Relaxed structures: Sn7Ge

In Sn7Ge, one Ge atom in 4 was replaced by P or Ga. All runs used one cell of 32 atoms, in which the atoms and the lattice relaxed.

Ga substituting for Ge in Sn7Ge (P-43m), 1 in 4, relaxed in PBE:
{"group": "I-43m", "cell": {"a": 13.088}, "sites": [["Ga", "2a", 0, 0, 0], ["Ge", "6b", 0, 0, 0.5], ["Sn", "8c", 0.1197, 0.1197, 0.8803], ["Sn", "24g", 0.0021, 0.25, 0.75], ["Sn", "24g", 0.1203, 0.1203, 0.3783]]}
